Crystal record: In2SiGeS6 (Cm)

This crystal was modelled from InGeS3 (C2/m) by replacing 50% of the Ge by Si in an ordered pattern.

Method
rVV10: plane-wave DFT (our DFT code), gave the structure
HSE06+D3(BJ): hybrid DFT (our DFT code), relaxed for itself
MACE-MPA-0+D3(BJ): machine-learned potential, relaxed for itself

Computing times, on virtual CPUs of a shared AMD EPYC server
Method | k-points | One run
rVV10 (our DFT code) | 7×7×2 | 54 s on 1 CPU
r2SCAN+D3(BJ) (our DFT code) | 7×7×2 | 42 s on 1 CPU
M06 (VASP) | 4×4×1 | not given
HSE06+D3(BJ) (our DFT code) | 5×5×2 | 77 s on 2 CPUs
MACE-MPA-0+D3(BJ) | n/a | under 1 s on 1 CPU
One run is the wall time to compute the 10-atom cell from scratch, at fixed geometry with those k-points, plus any analysis of its bands, orbitals and charges, which differs between methods. Semilocal runs correct the energies, forces and stresses of HSE06+D3(BJ) (our DFT code) for a coarse k-mesh, and a single run's time leaves them out.

The formation energy's elemental references include the S8 molecule. HSE06+D3(BJ) (our DFT code): In tests on layered crystals, this functional made a layer's own lattice about 1% too small, and put the layers about 3% too close. The HSE06+D3(BJ) k-mesh is coarse, which can put its gap about 0.05 eV off. The geometry comes from the rVV10 functional, which tends to make lattice constants too large, by up to about 3%.

Structure
The crystal is monoclinic (Cm). Its primitive cell in extended XYZ format, in Å:
10
Lattice="-1.8236 -6.0917 0.0782 1.8236 -6.0917 0.0782 0 -0.1742 10.3854" pbc="T T T"
S 0 -2.023 9.656
S 0 -10.409 0.994
S 0 -3.823 4.009
S 0 -8.549 6.43
S 0 -5.322 8.051
S 0 -6.942 2.476
Si 0 -4.804 2.123
Ge 0 -7.564 8.446
In 0 -1.196 4.294
In 0 -11.157 6.23

Properties
Property | rVV10 | HSE06+D3(BJ) | MACE-MPA-0+D3(BJ)
Band gap (eV) | 1.09 | 2.04 | n/a
Formation energy (eV/atom) | −0.557 | −0.657 | −0.557
Volume per atom (Å³) | 23.07 | 21.38 | 22.54
Bulk modulus (GPa) | 34 | 39 | 36
Harmonic-mean electron mass (m_e) | 0.402 | 0.404 | n/a

In rVV10 the valence edge is mainly S p. M06 typically makes a semiconductor's gap 0.5 eV too wide. The hybrid M06 in the program VASP disagrees on the band gap, giving 2.58 eV.

Stability
At 0 K, rVV10 finds no imaginary vibration at the zone centre. Its rVV10 energy of mixing from InGeS3 and InSiS3 in the C2/m structure is +3 meV/atom.